Relaxed structures: Nb2MoSe4Te2

In Nb2MoSe4Te2, every Mo atom was replaced by V or Re. Each began in the structure of Nb2MoSe4Te2, and the atoms and the lattice relaxed within its symmetry.

Nb2ReSe4Te2 (P3m1), unstable to distortion according to a learned potential, relaxed in rev-vdW-DF2 (VASP):
{"group": "P3m1", "cell": {"a": 3.489, "c": 20.031}, "sites": [["Nb", "1a", 0, 0, 0.9993], ["Nb", "1b", "1/3", "2/3", 0.3187], ["Re", "1a", 0, 0, 0.6409], ["Se", "1a", 0, 0, 0.2359], ["Se", "1a", 0, 0, 0.4022], ["Se", "1b", "1/3", "2/3", 0.0823], ["Se", "1b", "1/3", "2/3", 0.9158], ["Te", "1b", "1/3", "2/3", 0.5507], ["Te", "1b", "1/3", "2/3", 0.7301]]}
